Relaxed structures: Ta2C

Films of Ta2C with (10-10) faces were cut to different thicknesses. Each has the bulk's composition, and bare surfaces. The in-plane lattice was held at the bulk's, and all atoms relaxed.

The (10-10) surface of Ta2C (P-3m1), 16.1 Å film, relaxed in PBEsol:
18
Lattice="3.0955 0 0 0 4.9207 0 0 0 28.1908" pbc="T T F"
Ta 0 1.361 6.728
C 1.548 0.084 7.302
Ta 0 3.798 8.216
Ta 1.548 1.317 9.224
C 0 0.028 10.069
Ta 1.548 3.702 10.937
Ta 0 1.263 11.878
C 1.548 0.009 12.752
Ta 0 3.682 13.629
Ta 1.548 1.239 14.562
C 0 4.912 15.439
Ta 1.548 3.658 16.313
Ta 0 1.218 17.254
C 1.548 4.892 18.122
Ta 0 3.604 18.967
Ta 1.548 1.123 19.975
C 0 4.837 20.888
Ta 1.548 3.56 21.462
